Relaxed structures: TiPdSi2

Films of TiPdSi2 were cut with (010) or (110) faces. Each has the bulk's composition, and bare surfaces. Indices refer to the conventional cell of the ordered crystal (Pmc21). The in-plane lattice was held at the bulk's, and all atoms relaxed.

The (110) surface of TiPdSi2 (Pmc21), 8.8 Å film, relaxed in PBEsol (VASP):
24
Lattice="6.0445 0 0 0 6.5253 0 0 0 21.179" pbc="T T F"
Si 4.225 0.493 7.097
Si 4.707 2.905 7.218
Pd 5.898 5.261 7.203
Si 1.693 0.328 7.447
Ti 3.033 4.752 7.431
Si 1.066 3.15 7.683
Ti 5.899 1.246 8.937
Pd 3.076 2.089 9.001
Pd 1.348 5.425 9.526
Si 3.609 6.331 9.572
Ti 4.963 4.121 9.666
Si 1.247 3.051 10.17
Si 5.652 6.314 11.009
Ti 1.935 0.858 11.513
Si 3.29 3.068 11.607
Pd 5.551 2.163 11.653
Ti 1 4.509 12.242
Pd 3.822 5.351 12.178
Si 5.833 6.412 13.496
Ti 3.866 1.49 13.748
Si 5.205 3.591 13.732
Pd 1.001 1.998 13.976
Si 2.192 6.168 13.961
Si 2.674 3.756 14.082
